Relaxed structures: Ag5Cu3

In Ag5Cu3, one Ag atom in 20 (next to 7 Ag and 6 Cu) was replaced by In or Au. All runs used one cell of 32 atoms, in which the atoms and the lattice relaxed.

Ag5Cu3 (Pmm2), relaxed in r2SCAN:
{"group": "Pmm2", "cell": {"a": 2.843, "b": 5.763, "c": 7.4}, "sites": [["Ag", "1a", 0, 0, 0.5281], ["Ag", "1b", 0, 0.5, 0.5511], ["Ag", "1b", 0, 0.5, 0.9829], ["Ag", "2h", 0.5, 0.2493, 0.2544], ["Cu", "1a", 0, 0, 0.0016], ["Cu", "2h", 0.5, 0.2191, 0.7798]]}

Ag5Cu3 (Pmm2), relaxed in HSE06:
{"group": "Pmm2", "cell": {"a": 2.87, "b": 5.802, "c": 7.517}, "sites": [["Ag", "1a", 0, 0, 0.5281], ["Ag", "1b", 0, 0.5, 0.5482], ["Ag", "1b", 0, 0.5, 0.9854], ["Ag", "2h", 0.5, 0.249, 0.2554], ["Cu", "1a", 0, 0, 0.0028], ["Cu", "2h", 0.5, 0.222, 0.7784]]}

In substituting for Ag (next to 7 Ag and 6 Cu) in Ag5Cu3 (Pmm2), 1 in 20, relaxed in r2SCAN:
{"group": "Fmm2", "cell": {"a": 11.424, "b": 11.564, "c": 14.798}, "sites": [["Ag", "4a", 0, 0, 0.0262], ["Ag", "4a", 0, 0, 0.2408], ["Ag", "4a", 0, 0, 0.5247], ["Ag", "8b", 0.25, 0.25, 0.0133], ["Ag", "8c", 0, 0.2498, 0.5146], ["Ag", "8d", 0.2486, 0, 0.2418], ["Ag", "8d", 0.2499, 0, 0.5251], ["Ag", "16e", 0.1244, 0.1252, 0.3773], ["Ag", "16e", 0.1255, 0.126, 0.8785], ["Cu", "8b", 0.25, 0.25, 0.2518], ["Cu", "8c", 0, 0.2488, 0.2501], ["Cu", "16e", 0.1258, 0.1402, 0.1394], ["Cu", "16e", 0.1275, 0.1419, 0.6392], ["In", "4a", 0, 0, 0.7413]]}

In substituting for Ag (next to 7 Ag and 6 Cu) in Ag5Cu3 (Pmm2), 1 in 20, relaxed in PBEsol:
{"group": "Fmm2", "cell": {"a": 11.304, "b": 11.393, "c": 14.751}, "sites": [["Ag", "4a", 0, 0, 0.0244], ["Ag", "4a", 0, 0, 0.2422], ["Ag", "4a", 0, 0, 0.5239], ["Ag", "8b", 0.25, 0.25, 0.0133], ["Ag", "8c", 0, 0.2499, 0.5143], ["Ag", "8d", 0.2487, 0, 0.243], ["Ag", "8d", 0.2498, 0, 0.5239], ["Ag", "16e", 0.1245, 0.1251, 0.3779], ["Ag", "16e", 0.1256, 0.1261, 0.8789], ["Cu", "8b", 0.25, 0.25, 0.2521], ["Cu", "8c", 0, 0.2481, 0.2508], ["Cu", "16e", 0.1255, 0.1385, 0.1386], ["Cu", "16e", 0.1271, 0.1407, 0.6385], ["In", "4a", 0, 0, 0.743]]}

In substituting for Ag (next to 7 Ag and 6 Cu) in Ag5Cu3 (Pmm2), 1 in 20, relaxed in HSE06:
{"group": "Fmm2", "cell": {"a": 11.548, "b": 11.644, "c": 14.996}, "sites": [["Ag", "4a", 0, 0, 0.0243], ["Ag", "4a", 0, 0, 0.2423], ["Ag", "4a", 0, 0, 0.5236], ["Ag", "8b", 0.25, 0.25, 0.0135], ["Ag", "8c", 0, 0.25, 0.5145], ["Ag", "8d", 0.2488, 0, 0.243], ["Ag", "8d", 0.25, 0, 0.5236], ["Ag", "16e", 0.1245, 0.1252, 0.378], ["Ag", "16e", 0.1256, 0.1261, 0.8788], ["Cu", "8b", 0.25, 0.25, 0.2522], ["Cu", "8c", 0, 0.2486, 0.2508], ["Cu", "16e", 0.1256, 0.1384, 0.1386], ["Cu", "16e", 0.127, 0.1402, 0.6385], ["In", "4a", 0, 0, 0.7428]]}

Au substituting for Ag (next to 7 Ag and 6 Cu) in Ag5Cu3 (Pmm2), 1 in 20, relaxed in r2SCAN:
{"group": "Fmm2", "cell": {"a": 11.386, "b": 11.51, "c": 14.81}, "sites": [["Ag", "4a", 0, 0, 0.0265], ["Ag", "4a", 0, 0, 0.2414], ["Ag", "4a", 0, 0, 0.5234], ["Ag", "8b", 0.25, 0.25, 0.0144], ["Ag", "8c", 0, 0.25, 0.5142], ["Ag", "8d", 0.249, 0, 0.2418], ["Ag", "8d", 0.2496, 0, 0.0253], ["Ag", "16e", 0.125, 0.1258, 0.377], ["Ag", "16e", 0.1251, 0.1252, 0.8776], ["Au", "4a", 0, 0, 0.74], ["Cu", "8b", 0.25, 0.25, 0.2507], ["Cu", "8c", 0, 0.249, 0.751], ["Cu", "16e", 0.1248, 0.1409, 0.1401], ["Cu", "16e", 0.125, 0.1395, 0.6398]]}

Au substituting for Ag (next to 7 Ag and 6 Cu) in Ag5Cu3 (Pmm2), 1 in 20, relaxed in PBEsol:
{"group": "Fmm2", "cell": {"a": 11.272, "b": 11.363, "c": 14.723}, "sites": [["Ag", "4a", 0, 0, 0.0251], ["Ag", "4a", 0, 0, 0.2425], ["Ag", "4a", 0, 0, 0.5228], ["Ag", "8b", 0.25, 0.25, 0.0142], ["Ag", "8c", 0, 0.2499, 0.5141], ["Ag", "8d", 0.2492, 0, 0.2429], ["Ag", "8d", 0.2497, 0, 0.024], ["Ag", "16e", 0.125, 0.1256, 0.3776], ["Ag", "16e", 0.125, 0.1252, 0.8781], ["Au", "4a", 0, 0, 0.7414], ["Cu", "8b", 0.25, 0.25, 0.2514], ["Cu", "8c", 0, 0.2491, 0.7515], ["Cu", "16e", 0.125, 0.1395, 0.1394], ["Cu", "16e", 0.1252, 0.1383, 0.6391]]}

Au substituting for Ag (next to 7 Ag and 6 Cu) in Ag5Cu3 (Pmm2), 1 in 20, relaxed in HSE06:
{"group": "Fmm2", "cell": {"a": 11.485, "b": 11.569, "c": 15.073}, "sites": [["Ag", "4a", 0, 0, 0.0249], ["Ag", "4a", 0, 0, 0.2429], ["Ag", "4a", 0, 0, 0.5221], ["Ag", "8b", 0.25, 0.25, 0.0148], ["Ag", "8c", 0, 0.25, 0.0141], ["Ag", "8d", 0.2494, 0, 0.2432], ["Ag", "8d", 0.2496, 0, 0.0235], ["Ag", "16e", 0.125, 0.1253, 0.878], ["Ag", "16e", 0.1251, 0.126, 0.3776], ["Au", "4a", 0, 0, 0.7419], ["Cu", "8b", 0.25, 0.25, 0.2509], ["Cu", "8c", 0, 0.2487, 0.7516], ["Cu", "16e", 0.1244, 0.1375, 0.6391], ["Cu", "16e", 0.1247, 0.1392, 0.1393]]}
